RuCo2PtSi4 (R-3m)

This crystal was derived from RuCo2NiSi4 (R-3m; itself made from IrCoAl2 by substitution) by replacing Ni by Pt.

The geometry is from PBE (VASP, 450 eV cutoff) under symmetry constraints. Values from the machine-learned potential SevenNet-0 follow a separate relaxation.

Computing times, on virtual CPUs of a shared server
Method | k-points | One run
PBE (VASP) | 12×12×12 | 2.9 min on 2 CPUs
r2SCAN (VASP) | 12×12×12 | 5.8 min on 8 CPUs
SevenNet-0 | n/a | under 1 s on 1 CPU
One run is the wall time to compute the 8-atom cell from scratch, at fixed geometry with those k-points, plus any analysis of its bands, orbitals and charges, which differs between methods.

A machine-learned potential finds that this structure, once disturbed, distorts and gains at least 99 meV per atom. The density of states is a broadened average over interpolated bands, and can be 20% or more from the value at the Fermi level itself. The properties listed below are for a state with no moment on Co.

The crystal is trigonal (R-3m). Its primitive cell in extended XYZ format, in Å:
8
Lattice="2.0012 0 -3.4661 4.0023 0 0 0 -7.2304 2.3107" pbc="T T T"
Si 4.002 -1.111 -2.311
Si 2.001 -6.12 1.155
Si 2.001 -4.514 -1.155
Si 4.002 -2.716 0
Co 2.001 -2.048 -1.155
Co 4.002 -5.183 0
Pt 0 0 0
Ru 2.001 -3.615 1.155

At 0 K, SevenNet-0 finds no imaginary vibration in a supercell of 32 atoms.

Formation energy (eV/atom): PBE gives −0.346, SevenNet-0 gives −0.456
Volume per atom (Å³): PBE gives 12.54, SevenNet-0 gives 12.39
Bulk modulus (GPa): SevenNet-0 gives 190
Density of states at E_F (states/eV per atom): PBE gives 0.48

It has no band gap in PBE.